TiIn3 (I4/mmm)

This crystal was derived from TiAl3 (I4/mmm) by replacing Al by In.

How was it computed?
The geometry is from r2SCAN (our DFT code, 500 eV cutoff) under symmetry constraints. Values from the hybrid HSE06 (our DFT code), PBEsol (our DFT code) and the machine-learned potential MACE-MPA-0 follow a separate relaxation.

Computing times, on virtual CPUs of a shared AMD EPYC server
Method | k-points | One run
r2SCAN (our DFT code) | 11×11×11 | 42 s on 1 CPU
r2SCAN (VASP) | 11×11×11 | not given
PBEsol (our DFT code) | 11×11×11 | 24 s on 1 CPU
r2SCAN-L (VASP) | 11×11×11 | not given
r2SCAN+D3(BJ) (our DFT code) | 11×11×11 | 18 s on 1 CPU
HSE06 (our DFT code) | 9×9×9 | 33 s on 6 CPUs
HSE12s (our DFT code) | 9×9×9 | 43 s on 6 CPUs
MACE-MPA-0 | n/a | under 1 s on 1 CPU
PBEsol+DMFT (w2dynamics) | 12×12×12 | not given
One run is the wall time to compute the 4-atom cell from scratch, at fixed geometry with those k-points, plus any analysis of its bands, orbitals and charges, which differs between methods. DMFT's k-points and times are for primitive cells, which can have fewer atoms, and one run covers its bands and all the iterations of its loop.

HSE06 tends to make a metal's bands too wide and its moments too large, so a GGA is often nearer to measurement. The density of states is a broadened average over interpolated bands, and can be 20% or more from the value at the Fermi level itself.

Where are the atoms?
The crystal is tetragonal (I4/mmm). Its primitive cell in fractional coordinates:
a, b, c = 4.187, 4.187, 5.635 Å; α, β, γ = 111.81°, 111.81°, 90°
In 0.5 0.5 0
In 0.75 0.25 0.5
In 0.25 0.75 0.5
Ti 0 0 0

What does the calculation predict?
Formation energy (eV/atom): r2SCAN gives −0.131, HSE06 gives −0.083, PBEsol gives −0.110, MACE-MPA-0 gives −0.031
Volume per atom (Å³): r2SCAN gives 21.01, HSE06 gives 20.94, PBEsol gives 20.52, MACE-MPA-0 gives 21.27
Bulk modulus (GPa): HSE06 gives 84, PBEsol gives 84, MACE-MPA-0 gives 75
Density of states at E_F (states/eV per atom): r2SCAN gives 0.48, HSE06 gives 0.37, PBEsol gives 0.51
Shear modulus (GPa): HSE06 gives 46, PBEsol gives 48, MACE-MPA-0 gives 31
Debye temperature from elasticity (K): HSE06 gives 292, PBEsol gives 296, MACE-MPA-0 gives 243
Highest phonon at Γ (cm⁻¹): r2SCAN gives 196, HSE06 gives 199, PBEsol gives 196, MACE-MPA-0 gives 160

It has no band gap in r2SCAN, and the states at the Fermi level are mainly Ti d. It has none in HSE06 or HSE12s either. Dynamical mean-field theory (PBEsol+DMFT in w2dynamics; U = 3.7 eV and J = 0.57 eV on Ti d) describes the paramagnet at 600 K. Such results depend on U and J. The paramagnet is a Fermi liquid. It has a mass enhancement of 1.2 and no large unscreened d moment.

What is known of its stability?
At 0 K, r2SCAN finds no imaginary vibration at the zone centre.